Relaxed structures: CdS2

The amount of Cl in CdS2 was varied, by putting it in place of one S atom in cells of 24 and 12 atoms. In each cell the atoms and the lattice relaxed.

Cl substituting for S in CdS2 (Pa-3), 6.25% Cl, spin-polarized, relaxed in PBEsol (VASP):
{"group": "R3", "cell": {"a": 8.851, "c": 22.148}, "sites": [["Cd", "3a", 0, 0, 0.0012], ["Cd", "3a", 0, 0, 0.4974], ["Cd", "9b", 0.006, 0.5067, 0.4995], ["Cd", "9b", 0.0079, 0.5037, 0.0001], ["Cl", "3a", 0, 0, 0.1861], ["S", "3a", 0, 0, 0.318], ["S", "3a", 0, 0, 0.7001], ["S", "3a", 0, 0, 0.7937], ["S", "9b", 0.0387, 0.7696, 0.0682], ["S", "9b", 0.039, 0.7697, 0.5676], ["S", "9b", 0.1, 0.3902, 0.1013], ["S", "9b", 0.1031, 0.3982, 0.5978]]}

Cl substituting for S in CdS2 (Pa-3), 6.25% Cl, spin-polarized, relaxed in PBE (SIESTA):
{"group": "R3", "cell": {"a": 9.05, "c": 22.39}, "sites": [["Cd", "3a", 0, 0, 0], ["Cd", "3a", 0, 0, 0.4989], ["Cd", "9b", 0.004, 0.5022, 0.0004], ["Cd", "9b", 0.008, 0.5073, 0.4984], ["Cl", "3a", 0, 0, 0.1923], ["S", "3a", 0, 0, 0.3164], ["S", "3a", 0, 0, 0.6997], ["S", "3a", 0, 0, 0.7944], ["S", "9b", 0.0375, 0.7699, 0.068], ["S", "9b", 0.0391, 0.7688, 0.5674], ["S", "9b", 0.1016, 0.3925, 0.1008], ["S", "9b", 0.1019, 0.398, 0.5977]]}

Cl substituting for S in CdS2 (Pa-3), 12.5% Cl, spin-polarized, relaxed in PBEsol (VASP):
{"group": "R3", "cell": {"a": 8.835, "c": 11.231}, "sites": [["Cd", "3a", 0, 0, 0.5009], ["Cd", "9b", 0.0107, 0.5033, 0.5008], ["Cl", "3a", 0, 0, 0.1299], ["S", "3a", 0, 0, 0.8734], ["S", "9b", 0.0374, 0.2689, 0.3636], ["S", "9b", 0.1014, 0.7088, 0.3009]]}

Cl substituting for S in CdS2 (Pa-3), 12.5% Cl, spin-polarized, relaxed in PBE (SIESTA):
{"group": "R3", "cell": {"a": 9.059, "c": 11.306}, "sites": [["Cd", "3a", 0, 0, 0.5012], ["Cd", "9b", 0.0101, 0.5023, 0.5023], ["Cl", "3a", 0, 0, 0.1216], ["S", "3a", 0, 0, 0.874], ["S", "9b", 0.0373, 0.2688, 0.364], ["S", "9b", 0.1012, 0.7077, 0.3014]]}
